Monoclinic LuPd2Au2 from first principles

LuPd2Au2 was built from LuAg4 (I4/m) by replacing Ag by Pd, then replacing 50% of the Pd by Au in an ordered pattern.

Structure relaxed by r2SCAN in our DFT code. Also run on that structure: the hybrid HSE06 (our DFT code). Relaxed separately: PBEsol (our DFT code) and the machine-learned potential PET-OMat-S.

Computing times, on virtual CPUs of a shared AMD EPYC server
Method | k-points | One run
r2SCAN (our DFT code) | 11×11×11 | 2.1 min on 2 CPUs
r2SCAN (VASP) | 11×11×11 | not given
PBEsol (our DFT code) | 11×11×11 | 1.9 min on 1 CPU
r2SCAN+SOC (our DFT code) | 11×11×11 | 2.5 min on 6 CPUs
HISS (our DFT code) | 9×9×9 | 1.9 min on 8 CPUs
HSE06 (our DFT code) | 9×9×9 | 90 s on 8 CPUs
PET-OMat-S | n/a | under 1 s on 1 CPU
One run is the wall time to compute the 5-atom cell from scratch, at fixed geometry with those k-points, plus any analysis of its bands, orbitals and charges, which differs between methods.

HSE06 tends to make a metal's bands too wide and its moments too large, so a GGA is often nearer to measurement. The density of states is a broadened average over interpolated bands, and can be 20% or more from the value at the Fermi level itself.

Monoclinic, C2/m (No. 12), with a = 9.066 Å, b = 4.139 Å, c = 6.423 Å, β = 133.3°
Au 4i (0.198, 0, 0.606)
Pd 4i (0.404, 0, 0.205)
Lu 2a (0, 0, 0)

Property | r2SCAN | HSE06 | PBEsol | PET-OMat-S
Formation energy (eV/atom) | −0.695 | n/a | −0.650 | −0.692
Volume per atom (Å³) | 17.55 | n/a | 17.10 | 17.87
Bulk modulus (GPa) | n/a | n/a | n/a | 125
Density of states within 0.4 eV of E_F (states/eV per atom) | 0.42 | 0.35 | 0.48 | n/a

It has no band gap in r2SCAN. It has none in HISS or HSE06 either.

At 0 K, PBEsol finds no imaginary vibration at the zone centre. Its r2SCAN energy of mixing from LuPd4 and LuAu4 in the I4/m structure is −34 meV/atom.